Relaxed structures: NiAgCu6

Hydrostatic pressure was applied to NiAgCu6. The atoms and the lattice relaxed at each pressure.

NiAgCu6 (P2/m), relaxed in PBEsol:
{"group": "P2/m", "cell": {"a": 4.404, "b": 2.599, "c": 8.483, "beta": 101.09}, "sites": [["Ag", "1a", 0, 0, 0], ["Cu", "1e", 0.5, 0.5, 0], ["Cu", "1f", 0, 0.5, 0.5], ["Cu", "2m", 0.2555, 0, 0.7432], ["Cu", "2n", 0.258, 0.5, 0.264], ["Ni", "1g", 0.5, 0, 0.5]]}

NiAgCu6 (P2/m), relaxed in r2SCAN+rVV10:
{"group": "P2/m", "cell": {"a": 4.402, "b": 2.6, "c": 8.485, "beta": 101.15}, "sites": [["Ag", "1a", 0, 0, 0], ["Cu", "1e", 0.5, 0.5, 0], ["Cu", "1f", 0, 0.5, 0.5], ["Cu", "2m", 0.2559, 0, 0.743], ["Cu", "2n", 0.2581, 0.5, 0.2645], ["Ni", "1g", 0.5, 0, 0.5]]}

NiAgCu6 (P2/m), relaxed in HSE06:
{"group": "P2/m", "cell": {"a": 4.484, "b": 2.65, "c": 8.615, "beta": 101.51}, "sites": [["Ag", "1a", 0, 0, 0], ["Cu", "1e", 0.5, 0.5, 0], ["Cu", "1f", 0, 0.5, 0.5], ["Cu", "2m", 0.2574, 0, 0.7429], ["Cu", "2n", 0.2573, 0.5, 0.2652], ["Ni", "1g", 0.5, 0, 0.5]]}

NiAgCu6 (P2/m), at 2.5 GPa, relaxed in r2SCAN:
{"group": "P2/m", "cell": {"a": 4.399, "b": 2.599, "c": 8.48, "beta": 101.16}, "sites": [["Ag", "1a", 0, 0, 0], ["Cu", "1e", 0.5, 0.5, 0], ["Cu", "1f", 0, 0.5, 0.5], ["Cu", "2m", 0.256, 0, 0.743], ["Cu", "2n", 0.2581, 0.5, 0.2646], ["Ni", "1g", 0.5, 0, 0.5]]}

NiAgCu6 (P2/m), at 2.5 GPa, relaxed in PBEsol:
{"group": "P2/m", "cell": {"a": 4.382, "b": 2.586, "c": 8.442, "beta": 101.11}, "sites": [["Ag", "1a", 0, 0, 0], ["Cu", "1e", 0.5, 0.5, 0], ["Cu", "1f", 0, 0.5, 0.5], ["Cu", "2m", 0.2554, 0, 0.7433], ["Cu", "2n", 0.2578, 0.5, 0.2638], ["Ni", "1g", 0.5, 0, 0.5]]}

NiAgCu6 (P2/m), at 2.5 GPa, relaxed in r2SCAN+rVV10:
{"group": "P2/m", "cell": {"a": 4.381, "b": 2.588, "c": 8.444, "beta": 101.17}, "sites": [["Ag", "1a", 0, 0, 0], ["Cu", "1e", 0.5, 0.5, 0], ["Cu", "1f", 0, 0.5, 0.5], ["Cu", "2m", 0.2558, 0, 0.7432], ["Cu", "2n", 0.2579, 0.5, 0.2643], ["Ni", "1g", 0.5, 0, 0.5]]}

NiAgCu6 (P2/m), at 2.5 GPa, relaxed in HSE06:
{"group": "P2/m", "cell": {"a": 4.453, "b": 2.635, "c": 8.563, "beta": 101.57}, "sites": [["Ag", "1a", 0, 0, 0], ["Cu", "1e", 0.5, 0.5, 0], ["Cu", "1f", 0, 0.5, 0.5], ["Cu", "2m", 0.2573, 0, 0.7431], ["Cu", "2n", 0.257, 0.5, 0.2649], ["Ni", "1g", 0.5, 0, 0.5]]}

NiAgCu6 (P2/m), at 5 GPa, relaxed in r2SCAN:
{"group": "P2/m", "cell": {"a": 4.379, "b": 2.587, "c": 8.439, "beta": 101.16}, "sites": [["Ag", "1a", 0, 0, 0], ["Cu", "1e", 0.5, 0.5, 0], ["Cu", "1f", 0, 0.5, 0.5], ["Cu", "2m", 0.2558, 0, 0.7431], ["Cu", "2n", 0.258, 0.5, 0.2643], ["Ni", "1g", 0.5, 0, 0.5]]}

NiAgCu6 (P2/m), at 5 GPa, relaxed in PBEsol:
{"group": "P2/m", "cell": {"a": 4.362, "b": 2.575, "c": 8.404, "beta": 101.13}, "sites": [["Ag", "1a", 0, 0, 0], ["Cu", "1e", 0.5, 0.5, 0], ["Cu", "1f", 0, 0.5, 0.5], ["Cu", "2m", 0.2554, 0, 0.7434], ["Cu", "2n", 0.2576, 0.5, 0.2636], ["Ni", "1g", 0.5, 0, 0.5]]}

NiAgCu6 (P2/m), at 5 GPa, relaxed in r2SCAN+rVV10:
{"group": "P2/m", "cell": {"a": 4.361, "b": 2.577, "c": 8.406, "beta": 101.18}, "sites": [["Ag", "1a", 0, 0, 0], ["Cu", "1e", 0.5, 0.5, 0], ["Cu", "1f", 0, 0.5, 0.5], ["Cu", "2m", 0.2557, 0, 0.7433], ["Cu", "2n", 0.2578, 0.5, 0.2641], ["Ni", "1g", 0.5, 0, 0.5]]}

NiAgCu6 (P2/m), at 5 GPa, relaxed in HSE06:
{"group": "P2/m", "cell": {"a": 4.425, "b": 2.621, "c": 8.516, "beta": 101.62}, "sites": [["Ag", "1a", 0, 0, 0], ["Cu", "1e", 0.5, 0.5, 0], ["Cu", "1f", 0, 0.5, 0.5], ["Cu", "2m", 0.2572, 0, 0.7432], ["Cu", "2n", 0.2567, 0.5, 0.2646], ["Ni", "1g", 0.5, 0, 0.5]]}

NiAgCu6 (P2/m), at 7.5 GPa, relaxed in r2SCAN:
{"group": "P2/m", "cell": {"a": 4.359, "b": 2.576, "c": 8.402, "beta": 101.17}, "sites": [["Ag", "1a", 0, 0, 0], ["Cu", "1e", 0.5, 0.5, 0], ["Cu", "1f", 0, 0.5, 0.5], ["Cu", "2m", 0.2557, 0, 0.7432], ["Cu", "2n", 0.2578, 0.5, 0.2641], ["Ni", "1g", 0.5, 0, 0.5]]}

NiAgCu6 (P2/m), at 7.5 GPa, relaxed in PBEsol:
{"group": "P2/m", "cell": {"a": 4.342, "b": 2.565, "c": 8.369, "beta": 101.16}, "sites": [["Ag", "1a", 0, 0, 0], ["Cu", "1e", 0.5, 0.5, 0], ["Cu", "1f", 0, 0.5, 0.5], ["Cu", "2m", 0.2553, 0, 0.7435], ["Cu", "2n", 0.2575, 0.5, 0.2634], ["Ni", "1g", 0.5, 0, 0.5]]}

NiAgCu6 (P2/m), at 7.5 GPa, relaxed in r2SCAN+rVV10:
{"group": "P2/m", "cell": {"a": 4.342, "b": 2.566, "c": 8.371, "beta": 101.2}, "sites": [["Ag", "1a", 0, 0, 0], ["Cu", "1e", 0.5, 0.5, 0], ["Cu", "1f", 0, 0.5, 0.5], ["Cu", "2m", 0.2556, 0, 0.7434], ["Cu", "2n", 0.2576, 0.5, 0.2639], ["Ni", "1g", 0.5, 0, 0.5]]}

NiAgCu6 (P2/m), at 7.5 GPa, relaxed in HSE06:
{"group": "P2/m", "cell": {"a": 4.401, "b": 2.609, "c": 8.472, "beta": 101.64}, "sites": [["Ag", "1a", 0, 0, 0], ["Cu", "1e", 0.5, 0.5, 0], ["Cu", "1f", 0, 0.5, 0.5], ["Cu", "2m", 0.257, 0, 0.7433], ["Cu", "2n", 0.2566, 0.5, 0.2644], ["Ni", "1g", 0.5, 0, 0.5]]}
